Relaxed structures: Zr3GeO8

Biaxial strain was applied to Zr3GeO8 in the (110) plane. Positive strain is tensile. The atoms and the rest of the lattice relaxed, so that the only stress is the imposed one.

Zr3GeO8 (I-42m), -2% biaxial strain in the (110) plane, relaxed in r2SCAN:
{"group": "Fmm2", "cell": {"a": 6.951, "b": 7.209, "c": 10.284}, "sites": [["Ge", "4a", 0, 0, 0.5041], ["O", "8c", 0, 0.1957, 0.8423], ["O", "8c", 0, 0.2139, 0.5903], ["O", "8d", 0.1989, 0, 0.1584], ["O", "8d", 0.2113, 0, 0.4093], ["Zr", "4a", 0, 0, 0.9987], ["Zr", "8b", 0.25, 0.25, 0.2482]]}

Zr3GeO8 (I-42m), -2% biaxial strain in the (110) plane, relaxed in PBEsol:
{"group": "Fmm2", "cell": {"a": 6.929, "b": 7.19, "c": 10.221}, "sites": [["Ge", "4a", 0, 0, 0.5045], ["O", "8c", 0, 0.1967, 0.8434], ["O", "8c", 0, 0.2159, 0.5916], ["O", "8d", 0.201, 0, 0.1573], ["O", "8d", 0.2122, 0, 0.4077], ["Zr", "4a", 0, 0, 0.9987], ["Zr", "8b", 0.25, 0.25, 0.2484]]}

Zr3GeO8 (I-42m), -1% biaxial strain in the (110) plane, relaxed in r2SCAN:
{"group": "Fmm2", "cell": {"a": 7.021, "b": 7.15, "c": 10.389}, "sites": [["Ge", "4a", 0, 0, 0.498], ["O", "8c", 0, 0.1959, 0.1588], ["O", "8c", 0, 0.2134, 0.4104], ["O", "8d", 0.1973, 0, 0.8409], ["O", "8d", 0.2123, 0, 0.5896], ["Zr", "4a", 0, 0, 0.0007], ["Zr", "8b", 0.25, 0.25, 0.251]]}

Zr3GeO8 (I-42m), -1% biaxial strain in the (110) plane, relaxed in PBEsol:
{"group": "Fmm2", "cell": {"a": 7.0, "b": 7.129, "c": 10.325}, "sites": [["Ge", "4a", 0, 0, 0.4978], ["O", "8c", 0, 0.197, 0.1577], ["O", "8c", 0, 0.2151, 0.409], ["O", "8d", 0.1989, 0, 0.842], ["O", "8d", 0.2135, 0, 0.5912], ["Zr", "4a", 0, 0, 0.0007], ["Zr", "8b", 0.25, 0.25, 0.2509]]}

Zr3GeO8 (I-42m), +1% biaxial strain in the (110) plane, relaxed in r2SCAN:
{"group": "Fmm2", "cell": {"a": 7.037, "b": 7.163, "c": 10.598}, "sites": [["Ge", "4a", 0, 0, 0.4981], ["O", "8c", 0, 0.1952, 0.1606], ["O", "8c", 0, 0.214, 0.4121], ["O", "8d", 0.1964, 0, 0.8392], ["O", "8d", 0.2131, 0, 0.5875], ["Zr", "4a", 0, 0, 0.0007], ["Zr", "8b", 0.25, 0.25, 0.2512]]}

Zr3GeO8 (I-42m), +1% biaxial strain in the (110) plane, relaxed in PBEsol:
{"group": "Fmm2", "cell": {"a": 7.014, "b": 7.141, "c": 10.533}, "sites": [["Ge", "4a", 0, 0, 0.5021], ["O", "8c", 0, 0.1961, 0.8404], ["O", "8c", 0, 0.2156, 0.5893], ["O", "8d", 0.1976, 0, 0.1597], ["O", "8d", 0.2143, 0, 0.4109], ["Zr", "4a", 0, 0, 0.9993], ["Zr", "8b", 0.25, 0.25, 0.2489]]}

Zr3GeO8 (I-42m), +2% biaxial strain in the (110) plane, relaxed in r2SCAN:
{"group": "Fmm2", "cell": {"a": 6.983, "b": 7.234, "c": 10.703}, "sites": [["Ge", "4a", 0, 0, 0.4961], ["O", "8c", 0, 0.1946, 0.1615], ["O", "8c", 0, 0.2147, 0.4128], ["O", "8d", 0.1967, 0, 0.8384], ["O", "8d", 0.2132, 0, 0.586], ["Zr", "4a", 0, 0, 0.0014], ["Zr", "8b", 0.25, 0.25, 0.2525]]}

Zr3GeO8 (I-42m), +2% biaxial strain in the (110) plane, relaxed in PBEsol:
{"group": "Fmm2", "cell": {"a": 6.959, "b": 7.212, "c": 10.638}, "sites": [["Ge", "4a", 0, 0, 0.4958], ["O", "8c", 0, 0.1952, 0.1604], ["O", "8c", 0, 0.2166, 0.4115], ["O", "8d", 0.1981, 0, 0.8394], ["O", "8d", 0.2141, 0, 0.5877], ["Zr", "4a", 0, 0, 0.0014], ["Zr", "8b", 0.25, 0.25, 0.2523]]}

Zr3GeO8 (I-42m), +2% biaxial strain in the (110) plane, other dimensions held, relaxed in r2SCAN:
{"group": "Fmm2", "cell": {"a": 7.092, "b": 7.234, "c": 10.703}, "sites": [["Ge", "4a", 0, 0, 0.4979], ["O", "8c", 0, 0.1943, 0.1622], ["O", "8c", 0, 0.214, 0.4134], ["O", "8d", 0.1953, 0, 0.8378], ["O", "8d", 0.2134, 0, 0.5857], ["Zr", "4a", 0, 0, 0.0009], ["Zr", "8b", 0.25, 0.25, 0.2515]]}

Zr3GeO8 (I-42m), +2% biaxial strain in the (110) plane, other dimensions held, relaxed in PBEsol:
{"group": "Fmm2", "cell": {"a": 7.071, "b": 7.212, "c": 10.638}, "sites": [["Ge", "4a", 0, 0, 0.4977], ["O", "8c", 0, 0.195, 0.1612], ["O", "8c", 0, 0.2156, 0.412], ["O", "8d", 0.1964, 0, 0.8388], ["O", "8d", 0.2146, 0, 0.5874], ["Zr", "4a", 0, 0, 0.0008], ["Zr", "8b", 0.25, 0.25, 0.2514]]}
